Relaxed structures: Cu2As

In Cu2As, every Cu atom was replaced by Mn or Co. Each began in the structure of Cu2As, and the atoms and the lattice relaxed within its symmetry.

Mn2As (P4/nmm), spin-polarized, relaxed in r2SCAN (VASP):
{"group": "P4/nmm", "origin": 2, "cell": {"a": 3.797, "c": 6.53}, "sites": [["As", "2c", 0.25, 0.25, 0.2756], ["Mn", "2a", 0.25, 0.75, 0], ["Mn", "2c", 0.25, 0.25, 0.6688]]}

Co2As (P4/nmm), spin-polarized, relaxed in r2SCAN (VASP):
{"group": "P4/nmm", "origin": 2, "cell": {"a": 3.571, "c": 5.78}, "sites": [["As", "2c", 0.25, 0.25, 0.2565], ["Co", "2a", 0.25, 0.75, 0], ["Co", "2c", 0.25, 0.25, 0.6524]]}

Co2As (P4/nmm), spin-polarized, relaxed in PBEsol (VASP):
{"group": "P4/nmm", "origin": 2, "cell": {"a": 3.497, "c": 5.767}, "sites": [["As", "2c", 0.25, 0.25, 0.2609], ["Co", "2a", 0.25, 0.75, 0], ["Co", "2c", 0.25, 0.25, 0.6498]]}

Co2As (P4/nmm), held on the lattice of Cu2As, spin-polarized, relaxed in r2SCAN (VASP):
{"group": "P4/nmm", "origin": 2, "cell": {"a": 3.779, "c": 5.881}, "sites": [["As", "2c", 0.25, 0.25, 0.2742], ["Co", "2a", 0.25, 0.75, 0], ["Co", "2c", 0.25, 0.25, 0.6889]]}

Co2As (P4/nmm), held on the lattice of Cu2As, spin-polarized, relaxed in PBEsol (VASP):
{"group": "P4/nmm", "origin": 2, "cell": {"a": 3.75, "c": 5.855}, "sites": [["As", "2c", 0.25, 0.25, 0.2535], ["Co", "2a", 0.25, 0.75, 0], ["Co", "2c", 0.25, 0.25, 0.6559]]}
